Relaxed structures: Al2BP3

In Al2BP3, every Al atom was replaced by Ga or In. Each began in the structure of Al2BP3, and the atoms and the lattice relaxed within its symmetry.

Al2BP3 (I-4m2), relaxed in PBEsol (VASP):
{"group": "I-4m2", "cell": {"a": 3.594, "c": 16.037}, "sites": [["Al", "4e", 0, 0, 0.1591], ["B", "2b", 0, 0, 0.5], ["P", "2d", 0, 0.5, 0.75], ["P", "4f", 0, 0.5, 0.0664]]}

Al2BP3 (I-4m2), relaxed in LDA (GPAW):
{"group": "I-4m2", "cell": {"a": 3.572, "c": 15.935}, "sites": [["Al", "4e", 0, 0, 0.1591], ["B", "2b", 0, 0, 0.5], ["P", "2d", 0, 0.5, 0.75], ["P", "4f", 0, 0.5, 0.0663]]}

Ga2BP3 (I-4m2), relaxed in LDA (GPAW):
{"group": "I-4m2", "cell": {"a": 3.584, "c": 15.795}, "sites": [["B", "2b", 0, 0, 0.5], ["Ga", "4e", 0, 0, 0.1589], ["P", "2d", 0, 0.5, 0.75], ["P", "4f", 0, 0.5, 0.0661]]}

In2BP3 (I-4m2), relaxed in LDA (GPAW):
{"group": "I-4m2", "cell": {"a": 3.716, "c": 16.977}, "sites": [["B", "2b", 0, 0, 0.5], ["In", "4e", 0, 0, 0.1558], ["P", "2d", 0, 0.5, 0.75], ["P", "4f", 0, 0.5, 0.0594]]}

Ga2BP3 (I-4m2), held on the lattice of Al2BP3, relaxed in PBEsol (VASP):
{"group": "I-4m2", "cell": {"a": 3.594, "c": 16.037}, "sites": [["B", "2b", 0, 0, 0.5], ["Ga", "4e", 0, 0, 0.1593], ["P", "2d", 0, 0.5, 0.75], ["P", "4f", 0, 0.5, 0.067]]}

Ga2BP3 (I-4m2), held on the lattice of Al2BP3, relaxed in LDA (GPAW):
{"group": "I-4m2", "cell": {"a": 3.572, "c": 15.936}, "sites": [["B", "2b", 0, 0, 0.5], ["Ga", "4e", 0, 0, 0.1589], ["P", "2d", 0, 0.5, 0.75], ["P", "4f", 0, 0.5, 0.0661]]}
